TiZrGe (P4/nmm)

This crystal was modelled from TiVGe (P4/nmm) by replacing V by Zr.

Our DFT code relaxed the cell in r2SCAN, with our DFT code's soft PAW datasets, plane waves to 500 eV, Gaussian smearing of 0.1 eV. A copy was also relaxed with PBEsol (our DFT code).

Computing times, on virtual CPUs of a shared AMD EPYC server
Method | k-points | One run
r2SCAN (our DFT code) | 11×11×6 | 54 s on 1 CPU
PBEsol (our DFT code) | 11×11×6 | 35 s on 1 CPU
r2SCAN+rVV10 (VASP) | 11×11×6 | not given
MS0 (VASP) | 11×11×6 | not given
HSE06 (our DFT code) | 9×9×5 | 61 s on 6 CPUs
HSE12 (our DFT code) | 9×9×5 | 42 s on 6 CPUs
PBEsol+DMFT (w2dynamics) | 10×10×6 | not given
One run is the wall time to compute the 6-atom cell from scratch, at fixed geometry with those k-points, plus any analysis of its bands, orbitals and charges, which differs between methods. DMFT's k-points and times are for primitive cells, which can have fewer atoms, and one run covers its bands and all the iterations of its loop.

The plasma energy is the unscreened one, from the bands' slopes on the Fermi surface, which was sampled on a fine grid of its own, and not on the k-mesh. It is not the plasmon's energy, which is shifted by transitions between bands. Among metals that have been measured, Drude fits to optical data mostly come within 10% of such values for simple and noble metals. They are up to about 40% lower for transition metals and their compounds, and lower still for strongly correlated ones. The mean over directions is a root mean square. The resistivity is only the part that phonons cause in a perfect, ordered crystal, by the Boltzmann equation with harmonic phonons and no thermal expansion. In tests, half of 74 compounds measured 1.1 to 2 times r2SCAN's value, or 1.2 to 2.1 times PBEsol's, in part from their defects. A quarter measured more, carbides often several times as much, and a few about a third less than was computed. The mean over directions is the inverse of the mean conductivity, and is near a polycrystal's value.

The crystal is tetragonal (P4/nmm). Its primitive cell in JSON:
{"lattice_angstrom": [[3.8676, 0.0, 0.0], [0.0, 3.8676, 0.0], [0.0, 0.0, 7.4111]], "species": ["Ti", "Ti", "Zr", "Zr", "Ge", "Ge"], "fractional": [[0.5, 0.0, 0.3592], [0.0, 0.5, 0.6408], [0.0, 0.0, 0.0], [0.5, 0.5, 0.0], [0.5, 0.0, 0.7104], [0.0, 0.5, 0.2896]]}

Property | Method and value
Formation energy (eV/atom) | r2SCAN gives −0.487, PBEsol gives −0.507
Volume per atom (Å³) | r2SCAN gives 18.48, PBEsol gives 17.92
Resistivity from phonons at 300 K (mean over directions), in μΩ cm | r2SCAN gives 50.9, PBEsol gives 40.8
Drude plasma energy (mean over directions), in eV | r2SCAN gives 3.71, PBEsol gives 3.63

It has no band gap in r2SCAN, and the states at the Fermi level are mainly Ti d and Zr d. It has none in HSE06 or HSE12 either. Dynamical mean-field theory (PBEsol+DMFT in w2dynamics; U = 3.7 eV and J = 0.57 eV on Ti d) describes the paramagnet at 600 K. Such results depend on U and J. The paramagnet is a Fermi liquid. It has a mass enhancement of 1.2 and no large unscreened d moment.

At 0 K, r2SCAN finds no imaginary vibration in a supercell of 192 atoms, though the machine-learned potential PET-OMat-S finds it unstable against strain.